La2C2N4BrCl (Pm)

This crystal was modelled from LaCN2Cl (P21/m) by making a 1 + 1 superlattice of Cl and Br (010) planes.

Method
r2SCAN: meta-GGA DFT (VASP), gave the structure
PBE0@PBE: hybrid DFT (GPAW), at the r2SCAN geometry
PBEsol: plane-wave DFT (VASP), relaxed for itself

Computing times, on virtual CPUs of a shared Intel Xeon server
Method | k-points | One run
r2SCAN (VASP) | 6×5×3 | not given
PBEsol (VASP) | 6×5×3 | not given
r2SCAN (Quantum ESPRESSO) | 6×5×3 | 8.3 min on 6 CPUs
PBE0@PBE (GPAW) | 3×3×2 | not given
One run is the wall time to compute the 10-atom cell from scratch, at fixed geometry with those k-points, plus any analysis of its bands, orbitals and charges, which differs between methods.

The formation energy's elemental references include the Br2 molecule and diamond-cubic C.

Structure
data_La2C2N4BrCl
_symmetry_space_group_name_H-M 'Pm'
_symmetry_Int_Tables_number 6
_cell_length_a 5.372
_cell_length_b 4.052
_cell_length_c 7.714
_cell_angle_alpha 90
_cell_angle_beta 100.05
_cell_angle_gamma 90
loop_
_atom_site_label
_atom_site_fract_x
_atom_site_fract_y
_atom_site_fract_z
C1 0.6527 0 0.6398
C2 0.3481 0.5 0.3618
N1 0.569 0.5 0.3452
N2 0.1238 0.5 0.3822
N3 0.8759 0 0.6168
N4 0.4323 0 0.6574
Br1 0.2588 0 0.0451
Cl1 0.7445 0.5 0.9567
La1 0.8209 0 0.2674
La2 0.174 0.5 0.7275

Properties
Method | Band gap (eV) | Formation energy (eV/atom) | Volume per atom (Å³) | Harmonic-mean electron mass (m_e)
r2SCAN | 3.68 | −1.466 | 16.53 | 2.056
PBE0@PBE | 6.08 | n/a | n/a | n/a
PBEsol | 3.27 | −1.289 | 15.99 | n/a

In r2SCAN the gap is indirect; the valence edge is mainly N p; the conduction edge is mainly La f and La d. r2SCAN in the program GPAW has no result, as it didn't converge within the allowed steps. LDA in the program GPAW has no result, as it didn't converge within the allowed steps.

Stability
At 0 K, the machine-learned potential SevenNet-0 finds no imaginary vibration in a supercell of 40 atoms.